Relaxed structures from a DFT study of interstitial Zn in La2O3 (P-3m1)

They can include metastable forms and reference structures, such as a clean host or a free molecule. Learned potentials proposed many of the starting structures, and made any amorphous part.

A periodic cell (La24O36Zn, charge +2), relaxed in r2SCAN:
61
Lattice="7.8705 0 -6.1266 -3.9353 6.8161 -6.1266 3.9353 6.8161 6.1266" pbc="T T T"
Zn 3.949 6.814 -9.189
O 2.17 5.791 -8.268
O 5.706 5.804 -8.266
O 3.934 8.859 -8.27
La 3.939 4.42 -7.433
La 1.861 8.015 -7.445
La 6.012 8.019 -7.429
O 5.905 3.415 -6.129
O 0.007 6.817 -6.126
O 5.906 10.227 -6.129
O 3.934 6.819 -5.9
La 7.865 2.398 -4.817
La -1.855 5.618 -4.825
La 5.798 12.437 -4.815
La 4.008 2.198 -4.553
La 2.014 5.687 -4.561
La 5.877 5.721 -4.564
La 3.917 9.049 -4.564
La -0.106 9.063 -4.552
La 7.903 9.194 -4.551
O 6.09 1.023 -3.991
O 7.854 4.527 -3.952
O -0.007 4.567 -3.954
O -2.167 7.842 -3.995
O 3.961 11.356 -3.952
O 7.879 11.59 -3.99
O 3.949 4.487 -3.944
O 1.91 7.975 -3.943
O 5.949 7.996 -3.942
O 3.94 2.25 -2.176
O -0.013 2.334 -2.187
O 9.795 5.639 -2.19
O -0.026 9.096 -2.177
O 7.888 9.109 -2.175
O 2.028 12.481 -2.184
O 1.954 5.686 -2.141
O 5.907 5.67 -2.144
O 3.943 9.101 -2.142
La 1.92 1.134 -1.567
La 7.839 4.441 -1.575
La -0.076 4.626 -1.578
La 9.866 7.916 -1.567
La 0.021 11.405 -1.569
La 4.046 11.391 -1.578
La 3.922 4.546 -1.502
La 5.911 7.941 -1.497
La 1.971 7.966 -1.497
O 1.938 3.404 0.032
O 5.899 3.381 -0.042
O -0.02 6.838 -0.036
O 3.937 6.818 -0.002
O 7.891 6.792 0.029
O 1.975 10.248 0.036
O 5.929 10.235 -0.038
La 1.96 5.691 1.494
La 5.9 5.668 1.494
La 3.948 9.086 1.496
O 3.93 4.534 2.136
O 1.963 7.963 2.14
O 5.916 7.95 2.139
O 3.93 6.817 5.899

A periodic cell (La24O36Zn), relaxed in r2SCAN:
61
Lattice="7.8705 0 -6.1266 -3.9353 6.8161 -6.1266 3.9353 6.8161 6.1266" pbc="T T T"
Zn 3.963 6.807 -9.195
O 1.893 5.626 -8.27
O 5.983 5.65 -8.273
O 3.924 9.183 -8.266
La 3.945 4.462 -7.6
La 1.903 7.984 -7.614
La 5.975 8.007 -7.601
O 5.9 3.415 -6.135
O -0.002 6.809 -6.12
O 3.938 6.816 -6.055
O 5.911 10.223 -6.128
La -1.882 5.642 -4.662
La 3.902 2.27 -4.618
La 7.86 2.353 -4.649
La 1.991 5.699 -4.635
La 5.875 5.694 -4.633
La 0.014 9.117 -4.617
La 3.939 9.061 -4.636
La 7.889 9.069 -4.616
La 5.843 12.457 -4.647
O 5.817 1.18 -3.992
O 0.043 4.534 -3.978
O 3.932 4.54 -3.961
O 7.858 4.585 -3.98
O -1.896 8.009 -3.987
O 1.967 7.958 -3.962
O 5.908 7.953 -3.962
O 3.91 11.333 -3.983
O 7.888 11.275 -3.988
O 0.001 2.277 -2.169
O 1.982 5.698 -2.183
O 5.88 5.686 -2.184
O 9.833 5.683 -2.17
O 0.033 9.123 -2.15
O 3.942 9.068 -2.186
O 1.968 12.495 -2.166
O 3.894 2.279 -2.15
O 7.883 9.05 -2.15
La 1.942 1.123 -1.495
La 0.027 4.55 -1.513
La 3.93 4.553 -1.511
La 7.852 4.572 -1.511
La 5.895 7.945 -1.512
La 9.865 7.941 -1.495
La 1.981 7.95 -1.513
La 3.923 11.334 -1.517
La -0.006 11.394 -1.496
O 1.925 3.45 0.019
O 5.846 3.397 -0.023
O 3.937 6.819 -0.002
O 7.855 6.761 0.02
O 0.011 6.876 -0.028
O 2.029 10.246 0.027
O 5.946 10.186 -0.024
La 1.974 5.69 1.508
La 5.892 5.683 1.509
La 3.938 9.077 1.509
O 3.927 4.568 2.18
O 1.988 7.947 2.181
O 5.887 7.938 2.182
O 3.928 6.818 6.05

A periodic cell (La24O36Zn, charge -2, atomic moments summing to 1.1 μB), relaxed in r2SCAN:
61
Lattice="7.8705 0 -6.1266 -3.9353 6.8161 -6.1266 3.9353 6.8161 6.1266" pbc="T T T"
O 4.013 9.256 -8.188
O 6.027 5.644 -8.131
O 2.003 5.694 -7.97
La 5.995 7.986 -7.576
La 4.021 4.492 -7.533
La 2.077 8.039 -7.537
O 5.811 3.326 -6.143
O 2.071 3.351 -6.057
Zn -3.858 6.827 -6.083
O 4.035 6.892 -6.064
O 2.013 10.208 -6.099
O -0.001 6.859 -6.044
O 5.965 9.94 -6.05
La 4.027 2.256 -4.626
La 2.056 5.692 -4.623
La 5.932 5.741 -4.634
La 0.038 9.07 -4.646
La 4.013 9.098 -4.605
La 7.9 9.137 -4.634
La 7.93 2.377 -4.445
La -1.813 5.666 -4.429
O 7.868 4.631 -4.283
La 5.955 12.472 -4.289
O 3.993 4.569 -3.956
O 2.025 7.934 -3.966
O 0.169 4.559 -3.895
O 5.951 7.945 -3.913
O 3.961 11.353 -3.933
O 5.969 1.154 -3.779
O -1.903 7.981 -3.84
O 7.975 11.359 -3.78
O 9.769 5.611 -2.683
O 0.032 2.325 -2.26
O 2.02 12.485 -2.279
O 4.062 2.325 -2.153
O 6.038 5.639 -2.194
O 0.091 9.126 -2.219
O 3.967 9.137 -2.164
O 7.886 9.092 -2.199
O 2.057 5.701 -2.089
La 9.846 7.94 -1.653
La -0.05 11.403 -1.7
La 2.084 1.19 -1.588
La 0.113 4.473 -1.45
La 4.067 4.555 -1.516
La 2.018 8.01 -1.526
La 5.939 7.956 -1.498
La 8.082 4.726 -1.414
La 3.875 11.381 -1.445
O 10.163 5.911 -0.353
O 2.058 3.373 -0.087
O 4.061 6.872 -0.041
O 7.596 6.927 0.001
O 0.06 7.012 -0.042
O 2.151 10.248 0.014
La 2.018 5.744 1.263
La 5.954 5.706 1.474
La 4.028 9.112 1.48
O 3.976 4.543 1.996
O 2.03 8.012 2.044
O 5.983 7.986 2.188

A periodic cell (La24O36Zn, charge -4), relaxed in r2SCAN:
61
Lattice="7.8705 0 -6.1266 -3.9353 6.8161 -6.1266 3.9353 6.8161 6.1266" pbc="T T T"
O 1.963 5.699 -8.099
O 6.027 5.71 -8.068
O 3.97 9.087 -7.983
La 6.08 8.041 -7.571
La 3.97 4.546 -7.527
La 2 7.989 -7.495
O 5.545 3.337 -6.132
O 2.024 3.401 -6.052
O 2.009 10.237 -6.107
O 3.981 6.747 -5.983
O 0.025 6.853 -6.042
O 6.053 9.986 -6.013
O 7.821 4.662 -5.106
La 5.866 5.729 -4.659
La 3.995 2.279 -4.562
La 2.047 5.693 -4.571
La 0.044 9.128 -4.649
La 4.027 9.087 -4.619
La 7.927 9.156 -4.618
La -1.833 5.707 -4.445
La 6.039 12.567 -4.432
La 7.983 2.493 -4.268
O 4.051 11.371 -4.133
O 2.057 7.959 -3.992
O 0.136 4.588 -3.946
O 3.988 4.59 -3.859
O 5.938 7.916 -3.947
O -1.902 7.988 -3.842
O 6.004 1.213 -3.728
O 8 11.416 -3.745
O 9.495 4.333 -2.926
O 0.144 9.107 -2.293
O 2.155 12.424 -2.287
O -0.024 2.493 -2.21
O 6.171 5.603 -2.231
O 7.787 9.147 -2.233
O 4.015 9.17 -2.219
O 4.068 2.328 -2.12
O 2.088 5.738 -2.082
La -0.064 11.375 -1.693
La 2.037 1.213 -1.505
La 4.1 4.551 -1.461
La 2.043 8.034 -1.501
La 5.957 7.951 -1.5
La 9.824 8.169 -1.49
La 0.148 4.587 -1.389
La 3.936 11.378 -1.422
La 8.086 4.593 -1.154
O 9.982 5.926 -0.688
Zn 0.047 0.045 -0.078
O 2.295 3.423 -0.079
O 0.156 7.236 -0.101
O 4.069 6.908 -0.032
O 7.595 7.094 0.096
O 2.165 10.11 0.067
La 2.07 5.675 1.382
La 5.992 5.788 1.541
La 3.97 9.095 1.579
O 4.078 4.601 1.989
O 1.965 7.894 2.225
O 5.941 8.046 2.284

A periodic cell (La24O36Zn, charge -3, atomic moments summing to 0.5 μB), relaxed in r2SCAN:
61
Lattice="7.8705 0 -6.1266 -3.9353 6.8161 -6.1266 3.9353 6.8161 6.1266" pbc="T T T"
O 1.947 5.704 -8.113
O 6.032 5.704 -8.061
O 3.967 9.106 -7.959
La 6.081 8.039 -7.554
La 3.955 4.553 -7.532
La 1.997 7.991 -7.491
O 5.518 3.333 -6.147
O 2.011 3.4 -6.055
O 1.993 10.257 -6.089
O 3.971 6.751 -5.986
O 0.018 6.86 -6.04
O 6.08 10.01 -6.015
O 7.802 4.641 -5.132
La 5.856 5.728 -4.676
La 3.981 2.277 -4.561
La 2.044 5.696 -4.571
La 0.044 9.147 -4.636
La 4.028 9.088 -4.62
La 7.948 9.146 -4.619
La -1.817 5.701 -4.426
La 6.038 12.565 -4.431
La 7.992 2.504 -4.24
O 4.057 11.383 -4.124
O 5.944 7.918 -3.96
O 2.05 7.964 -3.99
O 0.137 4.571 -3.936
O 3.985 4.584 -3.863
O -1.895 7.994 -3.819
O 8 11.42 -3.756
O 6 1.226 -3.728
O 9.48 4.343 -2.936
O 6.197 5.583 -2.256
O 0.146 9.136 -2.271
O 2.118 12.454 -2.286
O -0.007 2.43 -2.214
O 7.8 9.143 -2.239
O 4.017 9.176 -2.226
O 4.05 2.32 -2.119
O 2.077 5.724 -2.077
La -0.072 11.376 -1.699
La 2.058 1.212 -1.496
La 4.102 4.556 -1.472
La 5.955 7.944 -1.515
La 2.049 8.026 -1.51
La 9.806 8.191 -1.466
La 0.14 4.555 -1.408
La 3.924 11.382 -1.436
La 8.091 4.606 -1.158
O 10.031 5.958 -0.717
O 2.302 3.412 -0.072
O 4.078 6.904 -0.063
O 0.172 7.238 -0.087
Zn 0.069 0.065 0
O 7.611 7.086 0.08
O 2.166 10.1 0.082
La 2.034 5.66 1.334
La 6 5.777 1.52
La 3.979 9.097 1.555
O 4.052 4.663 2.016
O 2.014 7.82 2.267
O 5.923 8.019 2.281

A periodic cell (La24O36Zn, charge -1, atomic moments summing to 0.6 μB), relaxed in r2SCAN:
61
Lattice="7.8705 0 -6.1266 -3.9353 6.8161 -6.1266 3.9353 6.8161 6.1266" pbc="T T T"
Zn 3.962 6.806 -9.191
O 1.867 5.605 -8.267
O 6.009 5.646 -8.284
O 3.922 9.214 -8.274
La 3.948 4.505 -7.596
La 1.939 7.953 -7.615
La 5.934 7.996 -7.607
O 5.902 3.419 -6.134
O -0.002 6.813 -6.12
O 5.911 10.227 -6.13
O 3.934 6.817 -5.926
La -1.918 5.671 -4.663
La 3.901 2.271 -4.611
La 7.859 2.31 -4.645
La 1.991 5.705 -4.623
La 5.872 5.692 -4.621
La 0.015 9.116 -4.612
La 3.946 9.059 -4.624
La 7.892 9.07 -4.606
La 5.882 12.469 -4.639
O 5.79 1.186 -3.989
O 0.034 4.539 -3.984
O 3.927 4.529 -3.951
O 7.856 4.577 -3.989
O -1.872 8.031 -3.982
O 1.96 7.967 -3.952
O 5.922 7.957 -3.951
O 7.882 11.245 -3.969
O 3.918 11.334 -3.985
O 0.005 2.29 -2.18
O 1.989 5.703 -2.18
O 5.871 5.691 -2.181
O 9.82 5.68 -2.182
O 3.943 9.058 -2.183
O 1.979 12.485 -2.178
O 3.908 2.272 -2.146
O 0.024 9.119 -2.149
O 7.885 9.061 -2.139
La 1.944 1.118 -1.509
La 3.927 4.539 -1.515
La 0.027 4.552 -1.521
La 7.848 4.575 -1.518
La 9.868 7.944 -1.505
La 1.968 7.959 -1.514
La 5.909 7.95 -1.511
La 3.921 11.328 -1.524
La -0.01 11.396 -1.51
O 1.952 3.449 0.001
O 5.864 3.418 -0.012
O 3.935 6.819 -0.003
O 7.841 6.781 0.01
O 0.024 6.859 -0.017
O 2.007 10.219 0.016
O 5.917 10.181 -0.01
La 1.962 5.682 1.506
La 5.905 5.673 1.508
La 3.942 9.088 1.51
O 3.927 4.573 2.174
O 1.995 7.943 2.177
O 5.881 7.931 2.177
O 3.934 6.819 5.924

A periodic cell (La24O36Zn, charge +1, atomic moments summing to 0.8 μB), relaxed in r2SCAN:
61
Lattice="7.8705 0 -6.1266 -3.9353 6.8161 -6.1266 3.9353 6.8161 6.1266" pbc="T T T"
Zn 3.99 6.794 -9.194
O 1.985 5.68 -8.287
O 5.879 5.706 -8.29
O 3.937 9.077 -8.283
La 1.889 7.999 -7.56
La 3.934 4.435 -7.532
La 6.002 8.02 -7.531
O 5.9 3.416 -6.134
O 0.002 6.81 -6.123
O 5.913 10.227 -6.128
O 3.933 6.817 -6.023
La 7.864 2.376 -4.708
La -1.857 5.623 -4.736
La 5.819 12.454 -4.706
La 3.936 2.248 -4.592
La 2.002 5.695 -4.605
La 5.873 5.708 -4.605
La -0.025 9.094 -4.597
La 3.925 9.054 -4.608
La 7.89 9.115 -4.591
O 5.908 1.133 -3.975
O 0.033 4.543 -3.963
O 7.853 4.574 -3.966
O -1.99 7.941 -3.971
O 5.919 7.971 -3.951
O 3.922 11.336 -3.969
O 7.886 11.391 -3.969
O 3.939 4.525 -3.948
O 1.947 7.959 -3.947
O -0.008 2.295 -2.181
O 3.903 2.27 -2.161
O 1.968 5.691 -2.161
O 5.889 5.679 -2.164
O 9.823 5.668 -2.184
O 0.019 9.12 -2.166
O 3.943 9.079 -2.166
O 7.885 9.063 -2.164
O 1.988 12.493 -2.178
La 1.929 1.129 -1.524
La 3.926 4.549 -1.499
La 7.852 4.531 -1.534
La -0.014 4.573 -1.535
La 5.899 7.942 -1.501
La 9.865 7.928 -1.523
La 1.979 7.955 -1.501
La 0.005 11.401 -1.526
La 3.963 11.353 -1.542
O 1.906 3.428 0.027
O 5.856 3.37 -0.03
O 3.935 6.819 -0.001
O 7.879 6.758 0.026
O -0.013 6.882 -0.034
O 5.959 10.203 -0.031
O 2.019 10.266 0.032
La 1.968 5.691 1.496
La 5.893 5.677 1.497
La 3.941 9.079 1.498
O 3.926 4.554 2.158
O 5.896 7.942 2.163
O 1.976 7.955 2.16
O 3.929 6.819 6.019

A periodic cell (La24O36Zn, charge +2), relaxed in r2SCAN:
61
Lattice="7.8705 0 -6.1266 -3.9353 6.8161 -6.1266 3.9353 6.8161 6.1266" pbc="T T T"
O 6.033 5.584 -8.327
O 3.953 9.135 -8.308
O 1.973 5.752 -8.125
La 3.971 4.475 -7.758
La 1.911 8.114 -7.748
La 5.91 7.921 -7.615
O -0.048 7.012 -6.157
O 5.721 3.406 -6.142
O 4.085 6.839 -6.095
O 7.743 6.917 -6.094
O 5.866 10.264 -6.111
La 2.008 5.928 -5.237
La 3.912 2.289 -4.69
La 7.891 9.067 -4.68
La 7.941 2.208 -4.565
La -1.845 5.641 -4.596
La -0.036 9.079 -4.593
La 3.965 9.133 -4.621
La 5.904 12.528 -4.63
O 0.264 4.556 -4.452
La 5.705 5.724 -4.484
O 7.78 4.578 -4.136
O 5.886 1.159 -3.961
O 1.999 7.879 -4.011
O 7.895 11.421 -4.047
O 3.471 4.569 -3.862
O -1.967 7.858 -3.894
O 5.886 7.961 -3.932
O 3.978 11.395 -3.919
Zn 1.604 4.012 -3.108
O 0.266 2.698 -2.319
O 7.939 9.06 -2.302
O 3.891 2.379 -2.208
O 5.839 5.648 -2.167
O 9.842 5.68 -2.185
O 0.003 9.088 -2.168
O 3.904 9.066 -2.163
O 1.986 12.49 -2.127
O 1.776 5.51 -1.853
La 1.93 7.882 -1.594
La 1.976 1.149 -1.495
La 7.878 4.576 -1.519
La 5.966 7.994 -1.533
La 9.887 7.972 -1.542
La 0.012 11.347 -1.489
La 3.922 11.308 -1.525
La 3.958 4.582 -1.31
La -0.193 4.632 -0.897
O 6.088 10.09 -0.225
O -0.021 0.189 -0.116
O 7.955 6.848 -0.074
O 5.917 3.468 -0.025
O 3.912 6.784 0.022
O 1.954 10.124 -0.017
O 2.019 3.29 0.196
La 3.893 8.991 1.301
La 2.004 5.668 1.567
La 5.923 5.691 1.556
O 5.891 7.958 2.12
O 3.968 4.566 2.199
O 2.053 7.944 2.188

A periodic cell (La24O36Zn, charge +2), relaxed in r2SCAN:
61
Lattice="7.8705 0 -6.1266 -3.9353 6.8161 -6.1266 3.9353 6.8161 6.1266" pbc="T T T"
O 4.035 6.825 -12.087
O 1.975 5.719 -8.29
O 5.885 5.678 -8.311
O 3.938 9.102 -8.223
La 3.937 4.542 -7.611
La 5.939 7.932 -7.576
La 1.962 7.978 -7.604
O 5.95 10.323 -6.156
O 2.032 3.443 -6.071
O 5.894 3.514 -6.141
O 7.757 6.669 -6.148
O 3.904 6.812 -6.092
O -0.004 6.882 -6.122
O 1.947 10.237 -6.079
La 5.93 5.674 -4.651
La -1.98 5.718 -4.601
La 2.003 5.729 -4.588
La 7.971 9.048 -4.558
La 0.041 9.113 -4.551
La 3.949 9.108 -4.606
La 7.936 2.237 -4.491
La 3.785 2.314 -4.476
La 5.95 12.429 -4.541
O 5.841 1.162 -4.102
O 0.033 4.534 -3.968
O 5.946 7.998 -3.999
O 7.956 4.53 -3.922
O 3.93 4.571 -3.915
O -1.901 7.986 -3.858
O 2.001 7.969 -3.896
O 7.883 11.29 -3.912
O 3.934 11.376 -3.945
O 6.005 5.645 -2.258
O -0.243 2.014 -2.228
O 8.02 9.018 -2.159
O 1.899 12.547 -2.185
O 3.903 2.263 -2.144
O 9.964 5.984 -2.118
O 0.062 9.094 -2.108
O 3.952 9.137 -2.093
O 1.944 5.644 -2.035
La -0.093 4.44 -1.605
La 5.935 7.9 -1.568
La 3.888 11.454 -1.56
La 4.044 4.591 -1.527
La 7.972 4.607 -1.534
La 2.02 7.93 -1.482
La 1.955 1.154 -1.417
La 0.016 11.321 -1.424
La 9.673 8.061 -0.852
O 4.182 6.719 -0.225
O 1.816 3.284 -0.005
O 7.757 6.801 0.005
O 1.983 10.374 -0.005
La 1.828 5.487 1.114
La 4.009 9.274 1.187
La 5.895 5.682 1.461
O 2.172 7.796 1.604
O 3.818 4.668 2.16
O 5.73 7.975 2.2
Zn 3.321 7.116 3.032

A periodic cell (La24O36Zn, charge +1, atomic moments summing to 0.7 μB), relaxed in r2SCAN:
61
Lattice="7.8705 0 -6.1266 -3.9353 6.8161 -6.1266 3.9353 6.8161 6.1266" pbc="T T T"
O 5.932 5.73 -8.357
O 2.049 5.762 -8.305
O 3.924 9.077 -8.284
La 3.96 4.671 -7.758
La 5.928 7.967 -7.662
La 2.113 7.977 -7.382
O 3.997 6.826 -6.164
O 7.674 0.124 -6.091
O 1.895 3.51 -6.111
O 5.945 3.514 -6.123
O 7.834 6.854 -6.131
O 5.92 10.244 -6.131
O 0.029 6.612 -5.948
La 3.914 2.508 -5.201
La -0.017 9.058 -4.663
La -1.903 5.647 -4.63
La 1.926 5.656 -4.569
La 5.896 5.707 -4.626
La 3.971 9.147 -4.58
La 7.882 9.107 -4.627
La 5.879 12.554 -4.63
La 7.756 2.318 -4.547
O -2.012 7.969 -4.06
O 3.931 4.443 -3.953
O 1.982 7.976 -4.019
O 3.94 11.367 -3.951
O 7.859 11.392 -4.007
O 5.606 1.301 -3.895
O 0.005 4.493 -3.887
O 7.835 4.582 -3.926
O 5.928 7.976 -3.937
Zn 3.89 0.69 -3.029
O -0.017 2.234 -2.202
O 5.841 5.68 -2.199
O 9.847 5.655 -2.234
O 0.008 9.071 -2.227
O 3.929 9.124 -2.163
O 2.005 5.704 -2.118
O 1.819 12.534 -2.093
O 7.854 9.146 -2.028
O 3.894 2.171 -1.626
La 5.849 7.922 -1.553
La 9.828 7.891 -1.591
La 0 4.544 -1.487
La 3.943 4.504 -1.519
La 7.847 4.582 -1.49
La 1.974 7.994 -1.52
La -0.049 11.314 -1.53
La 3.93 11.461 -1.521
La 1.748 1.161 -1.244
O 7.882 6.763 -0.091
O 1.744 3.435 0.029
O 6.02 3.488 0.015
O 1.967 10.194 0.018
O 4.053 6.866 0.062
La 1.937 5.657 1.475
La 5.878 5.68 1.52
La 3.98 9.074 1.508
O 3.921 4.504 2.097
O 1.955 7.947 2.138
O 6.141 8.082 2.189

A periodic cell (La24O36Zn, charge +1, atomic moments summing to 0.7 μB), relaxed in r2SCAN:
61
Lattice="7.8705 0 -6.1266 -3.9353 6.8161 -6.1266 3.9353 6.8161 6.1266" pbc="T T T"
O 1.999 5.673 -8.338
O 3.959 9.089 -8.326
O 5.966 5.695 -8.209
La 3.975 4.571 -7.678
La 1.956 7.94 -7.668
La 5.809 8.034 -7.466
O 0.07 6.863 -6.278
O 5.99 3.355 -6.175
O 3.935 6.833 -6.171
O 5.838 10.221 -6.195
O 1.956 3.474 -6.111
O 7.813 13.594 -6.125
O 7.914 6.857 -6.015
La -2.201 5.526 -5.003
La 3.96 2.277 -4.661
La 0.026 9.116 -4.692
La 7.921 2.209 -4.592
La 2.032 5.66 -4.647
La 5.945 5.69 -4.625
La 7.877 9.048 -4.604
La 3.915 9.128 -4.594
La 5.855 12.516 -4.646
O 5.914 1.137 -3.986
O 7.89 4.514 -4.014
O 3.985 4.551 -4.007
O -0.102 4.67 -4.019
O -1.897 7.762 -4.007
O 2.01 7.966 -4.004
O 5.878 7.963 -3.981
O 7.842 11.348 -3.991
O 3.911 11.39 -3.958
Zn -0.42 6.58 -3.15
O 0.029 2.271 -2.216
O 3.954 2.298 -2.232
O 5.918 5.708 -2.198
O 9.807 5.701 -2.223
O -0.056 9.12 -2.199
O 3.916 9.109 -2.159
O 7.861 9.101 -2.157
O 2.019 5.598 -2.132
O 1.934 12.486 -2.131
La 2.027 1.15 -1.577
La 1.935 7.925 -1.56
La -0.078 11.336 -1.633
La 3.973 11.394 -1.551
La 3.981 4.545 -1.545
La 7.862 4.56 -1.546
La 5.883 7.969 -1.524
La 9.836 7.969 -1.528
La 0.052 4.403 -1.374
O 1.954 3.296 -0.012
O 5.885 3.418 -0.014
O 7.879 6.799 -0.009
O 3.949 6.871 0.001
O 1.897 10.186 0.01
La 1.966 5.734 1.482
La 5.893 5.71 1.488
La 3.937 9.123 1.486
O 3.922 4.55 2.1
O 5.918 7.973 2.127
O 1.991 7.982 2.176

A periodic cell (La24O36Zn), relaxed in r2SCAN:
61
Lattice="7.8705 0 -6.1266 -3.9353 6.8161 -6.1266 3.9353 6.8161 6.1266" pbc="T T T"
O 1.98 5.719 -8.303
O 5.851 5.692 -8.292
O 3.895 9.158 -8.306
La 3.93 4.566 -7.631
La 1.96 7.969 -7.633
La 5.749 8.07 -7.517
O 0.053 6.858 -6.213
O 3.949 6.905 -6.189
O 5.829 10.247 -6.174
O 2.017 3.442 -6.149
O 5.937 3.434 -6.145
O 7.9 6.844 -6.066
O 7.866 13.589 -6.085
La -2.085 5.593 -4.718
La 0.021 9.223 -4.681
La 3.96 2.327 -4.623
La 7.884 2.3 -4.624
La 1.961 5.725 -4.579
La 5.933 5.714 -4.634
La 7.895 9.084 -4.623
La 3.951 9.178 -4.585
La 5.89 12.55 -4.618
O 5.907 1.168 -3.968
O -0.01 4.456 -4.024
O 3.964 4.597 -4.001
O 7.882 4.574 -3.976
O -2.005 7.975 -3.973
O 5.903 7.994 -3.979
O 2.063 8.063 -4.005
O 7.825 11.351 -3.964
O 3.939 11.429 -3.922
Zn -0.259 6.923 -3.092
O 3.958 2.325 -2.174
O 5.934 5.744 -2.207
O 9.83 5.73 -2.193
O 7.893 9.106 -2.177
O -0.041 9.188 -2.157
O 0.027 2.265 -2.14
O 2.083 5.643 -2.111
O 3.941 9.146 -2.129
O 1.971 12.533 -2.143
La 2.017 1.168 -1.513
La 0.024 4.531 -1.524
La 4.004 4.591 -1.524
La 7.877 4.615 -1.518
La 1.965 7.979 -1.54
La 5.912 8.002 -1.515
La 9.842 7.987 -1.516
La -0.022 11.4 -1.539
La 3.96 11.421 -1.49
O 2.008 3.414 0.03
O 5.886 3.502 0.031
O 7.876 6.839 -0.003
O 3.991 6.875 0.004
O 1.89 10.266 0.023
La 1.958 5.72 1.478
La 5.923 5.742 1.514
La 3.963 9.07 1.496
O 3.946 4.616 2.152
O 1.986 7.982 2.169
O 5.947 7.998 2.183

A periodic cell (La24O36Zn, charge -1, atomic moments summing to 0.5 μB), relaxed in r2SCAN:
61
Lattice="7.8705 0 -6.1266 -3.9353 6.8161 -6.1266 3.9353 6.8161 6.1266" pbc="T T T"
O 4.968 6.683 -9.054
O 1.941 5.574 -8.378
O 3.977 9.056 -7.986
La 3.931 4.633 -7.811
La 1.947 7.814 -7.543
La 5.877 7.738 -7.289
O 6.04 5.187 -6.895
O 0.316 6.5 -6.188
O 7.659 13.379 -6.198
Zn 6.012 3.316 -6.075
O 5.932 10.199 -6.066
O 3.761 6.799 -6.012
O -1.846 7.974 -5.14
La -1.994 5.646 -4.794
La 2.02 5.618 -4.651
La 0.082 9.107 -4.679
La 7.937 9.008 -4.587
La 3.917 9.063 -4.603
La 5.914 12.439 -4.63
La 3.854 2.116 -4.433
La 5.944 5.674 -4.43
La 8.015 1.991 -4.22
O 7.92 11.23 -4.052
O 5.913 7.916 -4.012
O 1.956 7.968 -3.969
O 3.886 11.327 -3.973
O 4.052 4.413 -3.892
O 5.89 1.084 -3.805
O 7.849 4.399 -3.823
O -0.102 4.595 -3.847
O 2.129 5.736 -2.279
O -0.216 8.892 -2.26
O 9.797 5.545 -2.158
O 3.969 9.03 -2.203
O 7.874 9.062 -2.188
O -0.029 2.272 -2.117
O 3.873 2.168 -1.989
O 5.967 5.74 -2.039
O 1.93 12.438 -2.039
La 0.312 4.547 -1.486
La 3.997 4.529 -1.456
La 9.828 7.748 -1.51
La 1.957 7.945 -1.53
La -0.075 11.216 -1.477
La 3.943 11.309 -1.503
La 1.862 1.081 -1.4
La 7.862 4.486 -1.394
La 5.927 8.001 -1.428
O 2.126 3.794 -0.094
O 0.295 6.887 0.042
O 1.963 10.074 -0.024
O 5.843 3.438 0.076
O 3.943 6.803 0.069
O 7.899 6.811 0.086
O 5.755 10.146 0.084
La 1.969 5.626 1.533
La 5.856 5.647 1.57
La 3.894 9.082 1.565
O 5.81 7.885 2.239
O 3.949 4.489 2.257
O 2.009 7.875 2.262

A periodic cell (La24O36Zn, charge -2, atomic moments summing to 1 μB), relaxed in r2SCAN:
61
Lattice="7.8705 0 -6.1266 -3.9353 6.8161 -6.1266 3.9353 6.8161 6.1266" pbc="T T T"
O 3.29 5.997 -9.031
O 3.832 9.153 -8.359
O 5.869 5.652 -8
La 2.016 7.862 -7.8
La 5.767 8.019 -7.536
La 3.779 4.664 -7.265
O 1.604 5.71 -6.791
O 7.73 0.285 -6.187
O 5.49 10.122 -6.192
O 5.867 3.395 -6.067
Zn -0.083 6.785 -6.109
O 7.891 6.847 -6.001
O 4.059 7.006 -5.988
O 7.839 11.243 -5.115
La 5.899 12.546 -4.781
La 7.848 9.007 -4.664
La 3.823 2.268 -4.566
La 7.812 2.272 -4.617
La 5.879 5.724 -4.582
La 3.874 9.092 -4.609
La 1.91 5.698 -4.386
La -0.078 9.178 -4.412
La -2.228 5.675 -4.237
O 5.759 1.156 -4.05
O 3.899 4.574 -4.008
O 7.845 4.585 -3.956
O 5.924 7.968 -3.931
O -0.097 4.583 -3.779
O -2.026 7.977 -3.8
O 1.875 7.977 -3.79
O 4.03 11.442 -3.842
O 7.821 9.372 -2.254
O 3.901 2.343 -2.192
O 5.825 5.681 -2.181
O 3.933 8.978 -2.228
O 1.852 12.424 -2.171
O -0.111 2.344 -2.148
O 9.774 5.734 -2.059
O 1.974 5.62 -1.964
O -0.064 9.155 -1.96
La 1.815 1.184 -1.513
La 7.8 4.55 -1.488
La 5.906 7.974 -1.496
La 9.746 8.074 -1.474
La 3.768 11.174 -1.474
La -0.046 4.541 -1.37
La 3.952 4.498 -1.412
La 1.962 7.939 -1.406
La -0.062 11.439 -1.397
O 2.234 9.936 -0.052
O 7.755 6.886 -0.029
O 1.911 3.352 0.093
O 5.911 3.57 0.108
O 3.935 6.834 0.081
O 5.853 9.863 0.085
La 3.908 9.105 1.548
La 1.93 5.715 1.564
La 5.884 5.687 1.568
O 3.865 4.614 2.201
O 1.913 7.954 2.249
O 5.832 7.917 2.281
